IrSnS (P21/c)

This crystal was modelled from IrSnSe (P21/c) by replacing Se by S.

Method
The geometry is from HSE06 (our DFT code, 420 eV cutoff) under symmetry constraints. Values from r2SCAN (our DFT code) and r2SCAN+SOC (our DFT code) follow a separate relaxation.

Computing times, on virtual CPUs of a shared AMD EPYC server
Method | k-points | One run
HSE06 (our DFT code) | 5×4×5 | 94 s on 4 CPUs
r2SCAN (our DFT code) | 5×4×5 | 84 s on 1 CPU
r2SCAN+SOC (our DFT code) | 5×4×5 | 84 s on 2 CPUs
mTASK (VASP) | 5×4×5 | not given
M08-HX (VASP) | 3×3×3 | not given
G0W0@r2SCAN (VASP) | 3×2×3 | not given
evGW@r2SCAN (VASP) | 2×2×2 | not given
One run is the wall time to compute the 12-atom cell from scratch, at fixed geometry with those k-points, plus any analysis of its bands, orbitals and charges, which differs between methods.

The formation energy's elemental references include the S8 molecule.

Structure
The crystal is monoclinic (P21/c). Its primitive cell in POSCAR format:
IrSnS
1.0
6.2225 0 0.0991
0 6.174 0
-2.3798 0 5.7635
S Sn Ir
4 4 4
Direct
0.3521 0.1297 0.1836
0.6479 0.8703 0.8164
0.6479 0.6297 0.3164
0.3521 0.3703 0.6836
0.1465 0.6331 0.8745
0.8535 0.3669 0.1255
0.8535 0.1331 0.6255
0.1465 0.8669 0.3745
0.2987 0.0146 0.8066
0.7013 0.9854 0.1934
0.7013 0.5146 0.6934
0.2987 0.4854 0.3066

Stability
At 0 K, the machine-learned potential PET-OMat-S finds no imaginary vibration at the zone centre.

Properties
Band gap (eV): HSE06 gives 1.10, r2SCAN gives 0.65, r2SCAN+SOC gives 0.56
Formation energy (eV/atom): HSE06 gives −0.565, r2SCAN gives −0.527, r2SCAN+SOC gives −0.514
Volume per atom (Å³): HSE06 gives 18.57, r2SCAN gives 18.87, r2SCAN+SOC gives 18.88
Harmonic-mean electron mass (m_e): HSE06 gives 1.881, r2SCAN gives 1.521, r2SCAN+SOC gives 1.464

In HSE06 the gap is indirect. evGW@r2SCAN tends to overestimate gaps. The self-consistent evGW@r2SCAN in the program VASP gives a band gap of 1.23 eV. M08-HX typically makes a semiconductor's gap 2.1 eV too wide. The hybrid M08-HX in the program VASP disagrees on the band gap, giving 3.27 eV.